Ti6VC2N5 (R3m)

The starting structure is that of TiN (Fm-3m), with 1/7 of the Ti replaced by V and 2/7 of the N replaced by C in one ordered arrangement.

The geometry is from PBEsol (VASP, 520 eV cutoff) under symmetry constraints. Values from the machine-learned potential PET-OMat-S and LAK (VASP) follow a separate relaxation.

Computing times, on virtual CPUs of a shared server
Method | k-points | One run
PBEsol (VASP) | 12×12×12 | 3.3 min on 12 CPUs
LAK (VASP) | 12×12×12 | 11 min on 16 CPUs
PET-OMat-S | n/a | under 1 s on 1 CPU
One run is the wall time to compute the 14-atom cell from scratch, at fixed geometry with those k-points, plus any analysis of its bands, orbitals and charges, which differs between methods.

The density of states is a broadened average over interpolated bands, and can be 20% or more from the value at the Fermi level itself. The formation energy's elemental references include diamond-cubic C. The k-mesh alone can make changes of about 3% in the density of states, so its trend here is hardly resolved.

The crystal is trigonal (R3m). Its primitive cell in fractional coordinates:
a, b, c = 2.982, 2.982, 17.076 Å; α, β, γ = 90°, 95.01°, 120°
C 0.0025 0.5012 0.5037
C 0.5699 0.785 0.3549
N 0.2837 0.6419 0.9256
N 0.86 0.93 0.79
N 0.4328 0.2164 0.6492
N 0.1399 0.0699 0.2098
N 0.7115 0.3557 0.0672
Ti 0.998 0.999 0.9969
Ti 0.1474 0.5737 0.7212
Ti 0.7158 0.8579 0.5737
Ti 0.2862 0.1431 0.4293
Ti 0.8563 0.4282 0.2845
Ti 0.4255 0.7128 0.1383
V 0.5705 0.2852 0.8557

Formation energy (eV/atom): PBEsol gives −1.560, PET-OMat-S gives −1.425
Volume per atom (Å³): PBEsol gives 9.35, PET-OMat-S gives 9.66, LAK gives 9.81
Bulk modulus (GPa): PET-OMat-S gives 265
Density of states within 0.4 eV of E_F (states/eV per atom): PBEsol gives 0.39, LAK gives 0.39

It has no band gap in PBEsol, and the states at the Fermi level are mainly Ti d and V d.

At 0 K, PET-OMat-S finds it unstable, with imaginary vibration in a supercell of 56 atoms (down to 136i cm⁻¹).